Relaxed structures: Mo

Biaxial strain was applied to pure Mo in the (111) plane. Positive strain is tensile. The atoms and the rest of the lattice relaxed, so that the only stress is the imposed one.

Mo (Im-3m), -0.8% biaxial strain in the (111) plane, relaxed in r2SCAN (our DFT code):
{"group": "R-3m", "cell": {"a": 4.419, "c": 2.749}, "sites": [["Mo", "3a", 0, 0, 0]]}

Mo (Im-3m), -0.8% biaxial strain in the (111) plane, relaxed in PBEsol (our DFT code):
{"group": "R-3m", "cell": {"a": 4.39, "c": 2.732}, "sites": [["Mo", "3a", 0, 0, 0]]}

Mo (Im-3m), -0.8% biaxial strain in the (111) plane, relaxed in LDA (VASP):
{"group": "R-3m", "cell": {"a": 4.367, "c": 2.719}, "sites": [["Mo", "3a", 0, 0, 0]]}

Mo (Im-3m), -0.8% biaxial strain in the (111) plane, relaxed in OFR2 (VASP):
{"group": "R-3m", "cell": {"a": 4.401, "c": 2.738}, "sites": [["Mo", "3a", 0, 0, 0]]}

Mo (Im-3m), -0.8% biaxial strain in the (111) plane, relaxed in revTPSS (VASP):
{"group": "R-3m", "cell": {"a": 4.41, "c": 2.743}, "sites": [["Mo", "3a", 0, 0, 0]]}

Mo (Im-3m), +0.8% biaxial strain in the (111) plane, relaxed in r2SCAN (our DFT code):
{"group": "R-3m", "cell": {"a": 4.49, "c": 2.708}, "sites": [["Mo", "3a", 0, 0, 0]]}

Mo (Im-3m), +0.8% biaxial strain in the (111) plane, relaxed in PBEsol (our DFT code):
{"group": "R-3m", "cell": {"a": 4.46, "c": 2.69}, "sites": [["Mo", "3a", 0, 0, 0]]}

Mo (Im-3m), +0.8% biaxial strain in the (111) plane, relaxed in LDA (VASP):
{"group": "R-3m", "cell": {"a": 4.437, "c": 2.675}, "sites": [["Mo", "3a", 0, 0, 0]]}

Mo (Im-3m), +0.8% biaxial strain in the (111) plane, relaxed in OFR2 (VASP):
{"group": "R-3m", "cell": {"a": 4.472, "c": 2.698}, "sites": [["Mo", "3a", 0, 0, 0]]}

Mo (Im-3m), +0.8% biaxial strain in the (111) plane, relaxed in revTPSS (VASP):
{"group": "R-3m", "cell": {"a": 4.481, "c": 2.705}, "sites": [["Mo", "3a", 0, 0, 0]]}

Mo (Im-3m), +1.6% biaxial strain in the (111) plane, relaxed in r2SCAN (our DFT code):
{"group": "R-3m", "cell": {"a": 4.526, "c": 2.689}, "sites": [["Mo", "3a", 0, 0, 0]]}

Mo (Im-3m), +1.6% biaxial strain in the (111) plane, relaxed in PBEsol (our DFT code):
{"group": "R-3m", "cell": {"a": 4.496, "c": 2.671}, "sites": [["Mo", "3a", 0, 0, 0]]}

Mo (Im-3m), +1.6% biaxial strain in the (111) plane, relaxed in LDA (VASP):
{"group": "R-3m", "cell": {"a": 4.473, "c": 2.655}, "sites": [["Mo", "3a", 0, 0, 0]]}

Mo (Im-3m), +1.6% biaxial strain in the (111) plane, relaxed in OFR2 (VASP):
{"group": "R-3m", "cell": {"a": 4.508, "c": 2.679}, "sites": [["Mo", "3a", 0, 0, 0]]}

Mo (Im-3m), +1.6% biaxial strain in the (111) plane, relaxed in revTPSS (VASP):
{"group": "R-3m", "cell": {"a": 4.517, "c": 2.687}, "sites": [["Mo", "3a", 0, 0, 0]]}

Mo (Im-3m), +1.6% biaxial strain in the (111) plane, other dimensions held, relaxed in r2SCAN (our DFT code):
{"group": "R-3m", "cell": {"a": 4.526, "c": 2.728}, "sites": [["Mo", "3a", 0, 0, 0]]}

Mo (Im-3m), +1.6% biaxial strain in the (111) plane, other dimensions held, relaxed in PBEsol (our DFT code):
{"group": "R-3m", "cell": {"a": 4.496, "c": 2.71}, "sites": [["Mo", "3a", 0, 0, 0]]}

Mo (Im-3m), +1.6% biaxial strain in the (111) plane, other dimensions held, relaxed in LDA (VASP):
{"group": "R-3m", "cell": {"a": 4.473, "c": 2.696}, "sites": [["Mo", "3a", 0, 0, 0]]}

Mo (Im-3m), +1.6% biaxial strain in the (111) plane, other dimensions held, relaxed in OFR2 (VASP):
{"group": "R-3m", "cell": {"a": 4.508, "c": 2.717}, "sites": [["Mo", "3a", 0, 0, 0]]}

Mo (Im-3m), +1.6% biaxial strain in the (111) plane, other dimensions held, relaxed in revTPSS (VASP):
{"group": "R-3m", "cell": {"a": 4.517, "c": 2.723}, "sites": [["Mo", "3a", 0, 0, 0]]}
